Relaxed structures: ZnSiN2

The amount of Ga in ZnSiN2 was varied, by putting it in place of one Si atom in cells of 32 and 16 atoms. In each cell the atoms and the lattice relaxed.

Ga substituting for Si in ZnSiN2 (Pna21), 12.5% Ga, spin-polarized, relaxed in PBE (VASP):
32
Lattice="5.103 5.327 -0.0073 5.0996 -5.3237 0.0007 5.1054 0.0064 -6.3404" pbc="T T T"
N 12.033 -2.369 -5.709
N 6.848 -2.288 -5.596
Si 10.276 -2.272 -5.553
Zn 12.777 -0.453 -5.545
Zn 7.685 -0.439 -5.541
Si 10.217 3.067 -5.523
N 9.756 -0.585 -5.364
N 9.731 4.765 -5.373
N 9.757 -3.234 -4.154
N 9.722 2.084 -4.135
Zn 7.695 -3.092 -3.974
Si 5.134 0.397 -3.966
Si 10.22 0.399 -3.969
Zn 7.676 2.214 -3.955
N 6.887 0.301 -3.778
N 11.983 0.347 -3.817
N 4.335 -0.281 -2.564
N 9.43 -0.279 -2.554
Zn 5.144 -2.207 -2.391
Si 2.576 -0.354 -2.407
Si 7.676 -0.413 -2.378
Zn 5.118 3.131 -2.383
N 7.141 3.322 -2.342
N 7.229 -2.116 -2.22
N 2.125 0.575 -0.969
N 7.141 0.421 -0.95
Si 7.699 -3.053 -0.791
Zn 5.112 0.433 -0.788
Zn 10.246 0.449 -0.794
Ga 7.685 2.269 -0.804
N 4.496 -2.961 -0.647
N 4.356 2.373 -0.618

Ga substituting for Si in ZnSiN2 (Pna21), 25% Ga, spin-polarized, relaxed in PBE (VASP):
16
Lattice="-5.134 0.0013 0.0062 0.0014 -5.3654 0.0134 -0.0076 -0.0159 6.3563" pbc="T T T"
Si -5.089 -2.278 0.834
N -3.346 -2.312 0.772
Zn -2.542 -0.459 0.815
N -0.479 -0.583 0.99
N -0.483 -3.275 2.21
Si -5.124 -4.965 2.401
Zn -2.53 -3.147 2.388
N -3.356 -5.027 2.574
N -0.794 -0.287 3.786
Si -2.554 -0.405 3.948
Zn -5.105 -2.216 3.975
N -3.067 -2.072 4.01
N -3.065 -4.969 5.424
Zn -5.111 -4.942 5.59
Ga -2.523 -3.105 5.569
N -0.597 -2.998 5.726

Ga substituting for Si in ZnSiN2 (Pna21), 25% Ga, spin-polarized, relaxed in r2SCAN+rVV10 (VASP):
16
Lattice="-5.0746 0.001 0.0047 0.0011 -5.3042 0.0128 -0.0058 -0.0152 6.2888" pbc="T T T"
N -3.303 -2.279 0.764
Si -5.031 -2.25 0.819
Zn -2.51 -0.446 0.809
N -0.475 -0.571 0.976
N -0.479 -3.232 2.188
Si -5.063 -4.906 2.376
Zn -2.501 -3.11 2.36
N -3.31 -4.967 2.544
N -0.777 -0.288 3.751
Zn -5.05 -2.201 3.925
Si -2.521 -0.403 3.908
N -3.034 -2.054 3.963
N -3.032 -4.915 5.371
Zn -5.055 -4.889 5.533
Ga -2.493 -3.07 5.507
N -0.587 -2.966 5.66
